Relaxed structures: Ti5WMn4

Hydrostatic pressure was applied to Ti5WMn4. The atoms and the lattice relaxed at each pressure.

Ti5WMn4 (P4/mmm), relaxed in r2SCAN:
{"group": "P4/mmm", "cell": {"a": 2.971, "c": 15.4}, "sites": [["Mn", "2h", 0.5, 0.5, 0.0962], ["Mn", "2h", 0.5, 0.5, 0.2905], ["Ti", "1a", 0, 0, 0], ["Ti", "2g", 0, 0, 0.1914], ["Ti", "2g", 0, 0, 0.3802], ["W", "1d", 0.5, 0.5, 0.5]]}

Ti5WMn4 (P4/mmm), relaxed in HSE06:
{"group": "P4/mmm", "cell": {"a": 2.94, "c": 15.662}, "sites": [["Mn", "2h", 0.5, 0.5, 0.0961], ["Mn", "2h", 0.5, 0.5, 0.2887], ["Ti", "1a", 0, 0, 0], ["Ti", "2g", 0, 0, 0.1887], ["Ti", "2g", 0, 0, 0.3724], ["W", "1d", 0.5, 0.5, 0.5]]}

Ti5WMn4 (P4/mmm), at 4 GPa, relaxed in r2SCAN:
{"group": "P4/mmm", "cell": {"a": 2.953, "c": 15.276}, "sites": [["Mn", "2h", 0.5, 0.5, 0.0963], ["Mn", "2h", 0.5, 0.5, 0.2907], ["Ti", "1a", 0, 0, 0], ["Ti", "2g", 0, 0, 0.1916], ["Ti", "2g", 0, 0, 0.3807], ["W", "1d", 0.5, 0.5, 0.5]]}

Ti5WMn4 (P4/mmm), at 4 GPa, relaxed in PBEsol:
{"group": "P4/mmm", "cell": {"a": 2.94, "c": 15.065}, "sites": [["Mn", "2h", 0.5, 0.5, 0.0967], ["Mn", "2h", 0.5, 0.5, 0.2916], ["Ti", "1a", 0, 0, 0], ["Ti", "2g", 0, 0, 0.1925], ["Ti", "2g", 0, 0, 0.3833], ["W", "1d", 0.5, 0.5, 0.5]]}

Ti5WMn4 (P4/mmm), at 4 GPa, relaxed in HSE06:
{"group": "P4/mmm", "cell": {"a": 2.922, "c": 15.545}, "sites": [["Mn", "2h", 0.5, 0.5, 0.0961], ["Mn", "2h", 0.5, 0.5, 0.2888], ["Ti", "1a", 0, 0, 0], ["Ti", "2g", 0, 0, 0.1888], ["Ti", "2g", 0, 0, 0.3728], ["W", "1d", 0.5, 0.5, 0.5]]}

Ti5WMn4 (P4/mmm), at 8 GPa, relaxed in r2SCAN:
{"group": "P4/mmm", "cell": {"a": 2.937, "c": 15.166}, "sites": [["Mn", "2h", 0.5, 0.5, 0.0964], ["Mn", "2h", 0.5, 0.5, 0.2909], ["Ti", "1a", 0, 0, 0], ["Ti", "2g", 0, 0, 0.1917], ["Ti", "2g", 0, 0, 0.3811], ["W", "1d", 0.5, 0.5, 0.5]]}

Ti5WMn4 (P4/mmm), at 8 GPa, relaxed in PBEsol:
{"group": "P4/mmm", "cell": {"a": 2.923, "c": 14.965}, "sites": [["Mn", "2h", 0.5, 0.5, 0.0968], ["Mn", "2h", 0.5, 0.5, 0.2916], ["Ti", "1a", 0, 0, 0], ["Ti", "2g", 0, 0, 0.1925], ["Ti", "2g", 0, 0, 0.3835], ["W", "1d", 0.5, 0.5, 0.5]]}

Ti5WMn4 (P4/mmm), at 8 GPa, relaxed in HSE06:
{"group": "P4/mmm", "cell": {"a": 2.906, "c": 15.434}, "sites": [["Mn", "2h", 0.5, 0.5, 0.0962], ["Mn", "2h", 0.5, 0.5, 0.2888], ["Ti", "1a", 0, 0, 0], ["Ti", "2g", 0, 0, 0.1889], ["Ti", "2g", 0, 0, 0.3732], ["W", "1d", 0.5, 0.5, 0.5]]}

Ti5WMn4 (P4/mmm), at 12 GPa, relaxed in r2SCAN:
{"group": "P4/mmm", "cell": {"a": 2.921, "c": 15.064}, "sites": [["Mn", "2h", 0.5, 0.5, 0.0965], ["Mn", "2h", 0.5, 0.5, 0.291], ["Ti", "1a", 0, 0, 0], ["Ti", "2g", 0, 0, 0.1918], ["Ti", "2g", 0, 0, 0.3814], ["W", "1d", 0.5, 0.5, 0.5]]}

Ti5WMn4 (P4/mmm), at 12 GPa, relaxed in PBEsol:
{"group": "P4/mmm", "cell": {"a": 2.908, "c": 14.872}, "sites": [["Mn", "2h", 0.5, 0.5, 0.0968], ["Mn", "2h", 0.5, 0.5, 0.2916], ["Ti", "1a", 0, 0, 0], ["Ti", "2g", 0, 0, 0.1926], ["Ti", "2g", 0, 0, 0.3836], ["W", "1d", 0.5, 0.5, 0.5]]}

Ti5WMn4 (P4/mmm), at 12 GPa, relaxed in HSE06:
{"group": "P4/mmm", "cell": {"a": 2.892, "c": 15.329}, "sites": [["Mn", "2h", 0.5, 0.5, 0.0962], ["Mn", "2h", 0.5, 0.5, 0.289], ["Ti", "1a", 0, 0, 0], ["Ti", "2g", 0, 0, 0.1891], ["Ti", "2g", 0, 0, 0.3737], ["W", "1d", 0.5, 0.5, 0.5]]}

Ti5WMn4 (P4/mmm), at 16 GPa, relaxed in r2SCAN:
{"group": "P4/mmm", "cell": {"a": 2.907, "c": 14.969}, "sites": [["Mn", "2h", 0.5, 0.5, 0.0966], ["Mn", "2h", 0.5, 0.5, 0.2911], ["Ti", "1a", 0, 0, 0], ["Ti", "2g", 0, 0, 0.1919], ["Ti", "2g", 0, 0, 0.3817], ["W", "1d", 0.5, 0.5, 0.5]]}

Ti5WMn4 (P4/mmm), at 16 GPa, relaxed in PBEsol:
{"group": "P4/mmm", "cell": {"a": 2.893, "c": 14.785}, "sites": [["Mn", "2h", 0.5, 0.5, 0.0968], ["Mn", "2h", 0.5, 0.5, 0.2917], ["Ti", "1a", 0, 0, 0], ["Ti", "2g", 0, 0, 0.1926], ["Ti", "2g", 0, 0, 0.3838], ["W", "1d", 0.5, 0.5, 0.5]]}

Ti5WMn4 (P4/mmm), at 16 GPa, relaxed in HSE06:
{"group": "P4/mmm", "cell": {"a": 2.878, "c": 15.228}, "sites": [["Mn", "2h", 0.5, 0.5, 0.0963], ["Mn", "2h", 0.5, 0.5, 0.2891], ["Ti", "1a", 0, 0, 0], ["Ti", "2g", 0, 0, 0.1892], ["Ti", "2g", 0, 0, 0.3741], ["W", "1d", 0.5, 0.5, 0.5]]}
